Crystal record: Y4Sb3As (Pm-3m)

This crystal was built from YSb (Fm-3m) by replacing 25% of the Sb by As in an ordered pattern.

The geometry is from r2SCAN (VASP, 450 eV cutoff) under symmetry constraints. Values from PBEsol (Quantum ESPRESSO) follow a separate relaxation.

Computing times, on virtual CPUs of a shared Intel Xeon server
Method | k-points | One run
r2SCAN (VASP) | 6×6×6 | not given
PBEsol (Quantum ESPRESSO) | 6×6×6 | 3 min on 2 CPUs
HSE06 (VASP) | 6×6×6 | not given
One run is the wall time to compute the 8-atom cell from scratch, at fixed geometry with those k-points, plus any analysis of its bands, orbitals and charges, which differs between methods. HSE06 (VASP) takes its exact exchange from every second k-point along each axis.

The thermal expansion is from quasi-harmonic theory to first order, for the perfect crystal. Against 74 measured crystals, r2SCAN's mean coefficient was typically 10% off, and one time in ten 30% or more. PBEsol's was no worse, at 9% and 21%. The phonons were computed in supercells, with k-meshes of their own. The learned potential's expansion is only a rough guide: typically 10% off PBEsol's, and at times a third or more. The heat capacity is that of harmonic phonons and any free electrons at the static lattice, with the work of expansion. Against 65 measured crystals, the heat capacity in r2SCAN or PBEsol was typically 1.5% off, and one time in ten 5% or more.

The crystal is cubic (Pm-3m). Its primitive cell in extended XYZ format, in Å:
8
Lattice="0 0 6.1211 6.1211 0 0 0 6.1211 0" pbc="T T T"
Y 0 0 0
Y 3.061 3.061 0
Y 0 3.061 3.061
Y 3.061 0 3.061
As 3.061 3.061 3.061
Sb 0 0 3.061
Sb 3.061 0 0
Sb 0 3.061 0

Property | Method and value
Formation energy (eV/atom) | r2SCAN gives −1.477, PBEsol gives −1.271
Volume per atom (Å³) | r2SCAN gives 28.67, PBEsol gives 27.43
Mean linear thermal expansion coefficient at 300 K (10⁻⁶/K) | r2SCAN gives 11.1, PBEsol gives 10.8
Heat capacity at constant pressure at 300 K (J/(K·mol of atoms)) | r2SCAN gives 24.5, PBEsol gives 24.4

It has no band gap in r2SCAN. It has none in HSE06 either.

At 0 K, r2SCAN finds no imaginary vibration at the zone centre. Its r2SCAN energy of mixing from YSb and YAs in the Fm-3m structure is +43 meV/atom.